Relaxed structures: WMoS4

In WMoS4, one Mo atom in 4 was replaced by Nb, In or Re. All runs used one cell of 24 atoms, in which the atoms and the lattice relaxed.

Nb substituting for Mo in WMoS4 (Pmma), 1 in 4, relaxed in PBE+D3(BJ) (VASP):
{"group": "Amm2", "cell": {"a": 11.952, "b": 6.354, "c": 11.009}, "sites": [["Mo", "2a", 0, 0, 0.1658], ["Mo", "2b", 0.5, 0, 0.3338], ["Mo", "2b", 0.5, 0, 0.8338], ["Nb", "2a", 0, 0, 0.6663], ["S", "4c", 0.1292, 0, 0.3334], ["S", "4c", 0.1311, 0, 0.8357], ["S", "4c", 0.3696, 0, 0.1666], ["S", "4c", 0.3697, 0, 0.6667], ["S", "8f", 0.1312, 0.2466, 0.0821], ["S", "8f", 0.3696, 0.2499, 0.9168], ["W", "4d", 0, 0.2493, 0.9173], ["W", "4e", 0.5, 0.25, 0.0829]]}

In substituting for Mo in WMoS4 (Pmma), 1 in 4, relaxed in PBE+D3(BJ) (VASP):
{"group": "Amm2", "cell": {"a": 11.957, "b": 6.449, "c": 11.176}, "sites": [["In", "2a", 0, 0, 0.6671], ["Mo", "2a", 0, 0, 0.1634], ["Mo", "2b", 0.5, 0, 0.334], ["Mo", "2b", 0.5, 0, 0.834], ["S", "4c", 0.1273, 0, 0.3325], ["S", "4c", 0.1339, 0, 0.8434], ["S", "4c", 0.3709, 0, 0.6667], ["S", "4c", 0.371, 0, 0.1667], ["S", "8f", 0.1341, 0.2359, 0.078], ["S", "8f", 0.3709, 0.25, 0.4171], ["W", "4d", 0, 0.2469, 0.9185], ["W", "4e", 0.5, 0.25, 0.5829]]}

Re substituting for Mo in WMoS4 (Pmma), 1 in 4, relaxed in PBE+D3(BJ) (VASP):
{"group": "Amm2", "cell": {"a": 12.085, "b": 6.288, "c": 10.914}, "sites": [["Mo", "2a", 0, 0, 0.166], ["Mo", "2b", 0.5, 0, 0.3337], ["Mo", "2b", 0.5, 0, 0.8338], ["Re", "2a", 0, 0, 0.6757], ["S", "4c", 0.13, 0, 0.3319], ["S", "4c", 0.1343, 0, 0.835], ["S", "4c", 0.3698, 0, 0.1667], ["S", "4c", 0.3701, 0, 0.6668], ["S", "8f", 0.1281, 0.2452, 0.5829], ["S", "8f", 0.3699, 0.25, 0.9168], ["W", "4d", 0, 0.2469, 0.9127], ["W", "4e", 0.5, 0.2498, 0.0829]]}
